Trigonal W5SiN6 from first principles

This crystal was modelled from W5AlN6 (P3m1; itself made from WN by substitution) by replacing Al by Si.

We optimised the atoms and lattice with plane-wave r2SCAN in our DFT code, keeping the symmetry. For comparison we relaxed it with the hybrid HSE06 (our DFT code), PBEsol (our DFT code) and the hybrid HISS+SOC (our DFT code).

Computing times, on virtual CPUs of a shared AMD EPYC server
Method | k-points | One run
r2SCAN (our DFT code) | 13×13×2 | 62 s on 1 CPU
PBEsol (our DFT code) | 13×13×2 | 33 s on 1 CPU
TASK (VASP) | 13×13×2 | not given
SCAN (VASP) | 13×13×2 | not given
HSE06 (our DFT code) | 12×12×2 | 70 s on 6 CPUs
HISS+SOC (our DFT code) | 12×12×2 | 3.1 min on 16 CPUs
One run is the wall time to compute the 12-atom cell from scratch, at fixed geometry with those k-points, plus any analysis of its bands, orbitals and charges, which differs between methods.

HSE06 tends to make a metal's bands too wide and its moments too large, so a GGA is often nearer to measurement. HISS+SOC tends to make a metal's bands too wide and its moments too large, so a GGA is often nearer to measurement. HISS is a doubly range-separated hybrid on PBE, with exact exchange only at middle range. The density of states is a broadened average over interpolated bands, and can be 20% or more from the value at the Fermi level itself.

Property | r2SCAN | HSE06 | PBEsol | HISS+SOC
Formation energy (eV/atom) | −0.300 | −0.144 | −0.364 | n/a
Volume per atom (Å³) | 11.25 | 11.12 | 11.14 | 11.01
Bulk modulus (GPa) | 310 | n/a | 312 | n/a
Density of states within 0.4 eV of E_F (states/eV per atom) | 0.48 | 0.41 | 0.50 | 0.37
Shear modulus (GPa) | 80 | n/a | 82 | n/a
Debye temperature from elasticity (K) | 377 | n/a | 381 | n/a
Highest phonon at Γ (cm⁻¹) | n/a | n/a | 958 | n/a

It has no band gap in r2SCAN, and the states at the Fermi level are mainly W d and N p. It has none in HSE06 or HISS+SOC either. The machine-learned potential MACE-MPA-0 disagrees on the highest TO phonon at Γ, giving 691 cm⁻¹.

At 0 K, PBEsol finds no imaginary vibration at the zone centre.

The crystal is trigonal (P3m1). Its primitive cell in extended XYZ format, in Å:
12
Lattice="2.885 0 0 -1.4425 2.4985 0 0 0 18.7219" pbc="T T T"
N 0 1.666 0.545
N 1.442 0.833 2.817
N 0 1.666 6.292
N 1.442 0.833 9.517
N 0 1.666 12.741
N 1.442 0.833 15.95
Si 0 1.666 2.247
W 1.442 0.833 5.051
W 0 1.666 8.29
W 1.442 0.833 11.512
W 0 1.666 14.731
W 1.442 0.833 17.958